Relaxed structures: NbPt

In NbPt, a fraction x of the Nb atoms was replaced by Ta. Every composition used one cell of 8 atoms with 4 of these sites, and the atoms and the lattice relaxed.

NbPt (Pmma), relaxed in HSE12s:
{"group": "Pmma", "cell": {"a": 4.606, "b": 2.762, "c": 5.018}, "sites": [["Nb", "2e", 0.25, 0, 0.1805], ["Pt", "2f", 0.25, 0.5, 0.6736]]}

TaNb3Pt4 (Fmm2), relaxed in PBEsol:
{"group": "Fmm2", "cell": {"a": 5.552, "b": 9.193, "c": 9.98}, "sites": [["Nb", "4a", 0, 0, 0.9631], ["Nb", "8c", 0, 0.249, 0.7857], ["Pt", "8b", 0.25, 0.25, 0.038], ["Pt", "8d", 0.2492, 0, 0.212], ["Ta", "4a", 0, 0, 0.4655]]}

TaNbPt2 (C2/m), relaxed in PBEsol:
{"group": "C2/m", "cell": {"a": 9.204, "b": 5.553, "c": 6.784, "beta": 132.7}, "sites": [["Nb", "4i", 0.0353, 0, 0.8231], ["Pt", "8j", 0.2122, 0.2492, 0.6745], ["Ta", "4i", 0.0355, 0.5, 0.8187]]}

TaNbPt2 (C2/m), relaxed in HSE12s:
{"group": "C2/m", "cell": {"a": 9.245, "b": 5.531, "c": 6.803, "beta": 132.58}, "sites": [["Nb", "4i", 0.0322, 0, 0.8228], ["Pt", "8j", 0.212, 0.2479, 0.6747], ["Ta", "4i", 0.0342, 0.5, 0.8128]]}

TaNbPt2 (C2/m), relaxed in HSE06:
{"group": "C2/m", "cell": {"a": 9.238, "b": 5.547, "c": 6.808, "beta": 132.55}, "sites": [["Nb", "4i", 0.0324, 0, 0.8227], ["Pt", "8j", 0.2122, 0.2481, 0.6747], ["Ta", "4i", 0.0354, 0.5, 0.8147]]}

Ta3NbPt4 (Fmm2), relaxed in PBEsol:
{"group": "Fmm2", "cell": {"a": 5.554, "b": 9.215, "c": 9.962}, "sites": [["Nb", "4a", 0, 0, 0.9639], ["Pt", "8b", 0.25, 0.25, 0.0373], ["Pt", "8d", 0.2491, 0, 0.2126], ["Ta", "4a", 0, 0, 0.466], ["Ta", "8c", 0, 0.2487, 0.7852]]}

TaPt (Pmma), relaxed in HSE12s:
{"group": "Pmma", "cell": {"a": 4.627, "b": 2.77, "c": 5.006}, "sites": [["Pt", "2f", 0.25, 0.5, 0.6759], ["Ta", "2e", 0.25, 0, 0.1832]]}
